Relaxed structures: Mg2TiSiO6

One point defect at a time was put into Mg2TiSiO6: Mg vacancy (site 2 of 2); Ti vacancy; Mg-on-Ti antisite. The perfect cell has 40 atoms. Its lattice was held, and the atoms relaxed.

Mg2TiSiO6 (R3), relaxed in r2SCAN (VASP):
{"group": "R3", "cell": {"a": 4.915, "c": 13.548}, "sites": [["Mg", "3a", 0, 0, 0.3611], ["Mg", "3a", 0, 0, 0.6455], ["O", "9b", 0.046, 0.374, 0.9079], ["O", "9b", 0.0471, 0.7087, 0.7548], ["Si", "3a", 0, 0, 0.1526], ["Ti", "3a", 0, 0, 0.8526]]}

A neutral Mg vacancy (site 2 of 2) in Mg2TiSiO6 (R3), 40-atom cell, spin-polarized, relaxed in r2SCAN (VASP):
{"group": "R3", "cell": {"a": 9.831, "c": 13.548}, "sites": [["Mg", "3a", 0, 0, 0.3603], ["Mg", "9b", 0.0024, 0.502, 0.6461], ["Mg", "9b", 0.01, 0.5051, 0.3592], ["O", "9b", 0.0019, 0.8559, 0.241], ["O", "9b", 0.0022, 0.1871, 0.4236], ["O", "9b", 0.0027, 0.6894, 0.4191], ["O", "9b", 0.0028, 0.357, 0.2437], ["O", "9b", 0.0188, 0.1644, 0.0882], ["O", "9b", 0.0202, 0.8205, 0.5737], ["O", "9b", 0.17, 0.6863, 0.5721], ["O", "9b", 0.1787, 0.0255, 0.7588], ["Si", "3a", 0, 0, 0.1518], ["Si", "9b", 0.0044, 0.5058, 0.1542], ["Ti", "3a", 0, 0, 0.8412], ["Ti", "9b", 0.1649, 0.3334, 0.1875]]}

A neutral Mg vacancy (site 2 of 2) in Mg2TiSiO6 (R3), 40-atom cell, spin-polarized, relaxed in PBE (VASP):
{"group": "R3", "cell": {"a": 9.924, "c": 13.705}, "sites": [["Mg", "3a", 0, 0, 0.3612], ["Mg", "9b", 0.0031, 0.5027, 0.6454], ["Mg", "9b", 0.0118, 0.5056, 0.3595], ["O", "9b", 0.0024, 0.1875, 0.4241], ["O", "9b", 0.0024, 0.689, 0.4189], ["O", "9b", 0.0031, 0.8564, 0.2409], ["O", "9b", 0.0041, 0.3573, 0.2442], ["O", "9b", 0.0186, 0.1644, 0.0887], ["O", "9b", 0.0196, 0.8191, 0.5728], ["O", "9b", 0.1713, 0.6869, 0.5721], ["O", "9b", 0.1785, 0.0262, 0.759], ["Si", "3a", 0, 0, 0.152], ["Si", "9b", 0.0035, 0.5058, 0.1541], ["Ti", "3a", 0, 0, 0.8399], ["Ti", "9b", 0.1645, 0.3336, 0.1877]]}

A neutral Ti vacancy in Mg2TiSiO6 (R3), 40-atom cell, spin-polarized, relaxed in r2SCAN (VASP):
{"group": "R3", "cell": {"a": 9.831, "c": 13.548}, "sites": [["Mg", "3a", 0, 0, 0.3588], ["Mg", "3a", 0, 0, 0.6688], ["Mg", "9b", 0.1639, 0.3335, 0.9777], ["Mg", "9b", 0.1664, 0.8303, 0.6981], ["O", "9b", 0.0002, 0.1859, 0.4222], ["O", "9b", 0.001, 0.8563, 0.2392], ["O", "9b", 0.002, 0.6952, 0.4197], ["O", "9b", 0.0048, 0.3544, 0.2399], ["O", "9b", 0.0214, 0.832, 0.5777], ["O", "9b", 0.0236, 0.1647, 0.086], ["O", "9b", 0.1472, 0.6954, 0.574], ["O", "9b", 0.1764, 0.4849, 0.4185], ["Si", "3a", 0, 0, 0.1504], ["Si", "9b", 0.0006, 0.497, 0.1514], ["Ti", "9b", 0.0003, 0.503, 0.8522]]}

A neutral Ti vacancy in Mg2TiSiO6 (R3), 40-atom cell, spin-polarized, relaxed in PBE (VASP):
{"group": "R3", "cell": {"a": 9.924, "c": 13.705}, "sites": [["Mg", "3a", 0, 0, 0.3596], ["Mg", "3a", 0, 0, 0.6698], ["Mg", "9b", 0.0014, 0.4987, 0.6429], ["Mg", "9b", 0.1665, 0.8292, 0.6987], ["O", "9b", 0.0001, 0.1866, 0.4222], ["O", "9b", 0.0018, 0.8567, 0.2388], ["O", "9b", 0.0022, 0.6956, 0.4199], ["O", "9b", 0.0063, 0.3541, 0.2396], ["O", "9b", 0.02, 0.8339, 0.5767], ["O", "9b", 0.0243, 0.1648, 0.086], ["O", "9b", 0.1472, 0.6979, 0.5744], ["O", "9b", 0.1756, 0.4842, 0.4189], ["Si", "3a", 0, 0, 0.1503], ["Si", "9b", 0.0005, 0.4972, 0.1522], ["Ti", "9b", 0.0008, 0.5034, 0.8521]]}

A neutral Mg-on-Ti antisite in Mg2TiSiO6 (R3), 40-atom cell, spin-polarized, relaxed in r2SCAN (VASP):
{"group": "R3", "cell": {"a": 9.831, "c": 13.548}, "sites": [["Mg", "3a", 0, 0, 0.3606], ["Mg", "3a", 0, 0, 0.651], ["Mg", "3a", 0, 0, 0.856], ["Mg", "9b", 0.0014, 0.5017, 0.6438], ["Mg", "9b", 0.1665, 0.8296, 0.694], ["O", "9b", 0.0012, 0.6916, 0.4209], ["O", "9b", 0.0032, 0.3563, 0.2421], ["O", "9b", 0.0033, 0.857, 0.2409], ["O", "9b", 0.0037, 0.1903, 0.4225], ["O", "9b", 0.0174, 0.8334, 0.575], ["O", "9b", 0.0216, 0.1639, 0.0876], ["O", "9b", 0.1604, 0.6915, 0.5727], ["O", "9b", 0.1765, 0.0234, 0.753], ["Si", "3a", 0, 0, 0.1527], ["Si", "9b", 0.165, 0.8308, 0.4883], ["Ti", "9b", 0.1665, 0.3339, 0.1859]]}

A neutral Mg-on-Ti antisite in Mg2TiSiO6 (R3), 40-atom cell, spin-polarized, relaxed in PBE (VASP):
{"group": "R3", "cell": {"a": 9.924, "c": 13.705}, "sites": [["Mg", "3a", 0, 0, 0.3614], ["Mg", "3a", 0, 0, 0.6508], ["Mg", "3a", 0, 0, 0.8552], ["Mg", "9b", 0.0017, 0.5022, 0.6434], ["Mg", "9b", 0.1668, 0.8305, 0.6948], ["O", "9b", 0.0012, 0.6914, 0.4213], ["O", "9b", 0.0034, 0.1904, 0.4225], ["O", "9b", 0.0038, 0.3559, 0.2417], ["O", "9b", 0.0044, 0.8574, 0.2408], ["O", "9b", 0.0168, 0.833, 0.5741], ["O", "9b", 0.0219, 0.164, 0.0878], ["O", "9b", 0.1611, 0.6928, 0.5734], ["O", "9b", 0.1762, 0.0237, 0.7529], ["Si", "3a", 0, 0, 0.1525], ["Si", "9b", 0.1658, 0.8307, 0.4879], ["Ti", "9b", 0.1666, 0.3341, 0.1862]]}
